Relaxed structures: TiN

One point defect at a time was put into TiN: N vacancy; Ti vacancy; H interstitial. The perfect cell has 32 atoms. Its lattice was held, and the atoms relaxed.

A neutral N vacancy in TiN (Fm-3m), 32-atom cell, relaxed in PBE (VASP):
{"group": "Im-3m", "cell": {"a": 8.498}, "sites": [["N", "6b", 0, 0, 0.5], ["N", "24h", 0, 0.2487, 0.2487], ["Ti", "8c", 0.25, 0.25, 0.25], ["Ti", "12d", 0, 0.25, 0.5], ["Ti", "12e", 0, 0, 0.2602]]}

A neutral Ti vacancy in TiN (Fm-3m), 32-atom cell, relaxed in PBE (VASP):
{"group": "Im-3m", "cell": {"a": 8.498}, "sites": [["N", "8c", 0.25, 0.25, 0.25], ["N", "12d", 0, 0.25, 0.5], ["N", "12e", 0, 0, 0.2548], ["Ti", "6b", 0, 0, 0.5], ["Ti", "24h", 0, 0.2446, 0.2446]]}

A neutral H interstitial in TiN (Fm-3m), 32-atom cell, relaxed in PBE (VASP):
{"group": "R3m", "cell": {"a": 12.019, "c": 7.36}, "sites": [["H", "3a", 0, 0, 0.6374], ["N", "3a", 0, 0, 0.4946], ["N", "9b", 0.083, 0.1659, 0.1679], ["N", "9b", 0.1655, 0.0828, 0.8304], ["N", "9b", 0.1682, 0.3364, 0.835], ["N", "18c", 0.0004, 0.2505, 0.5], ["Ti", "3a", 0, 0, 0.9962], ["Ti", "9b", 0.092, 0.184, 0.672], ["Ti", "9b", 0.1674, 0.3349, 0.3342], ["Ti", "9b", 0.1714, 0.0857, 0.3279], ["Ti", "18c", 0.0014, 0.2503, 0.0019]]}
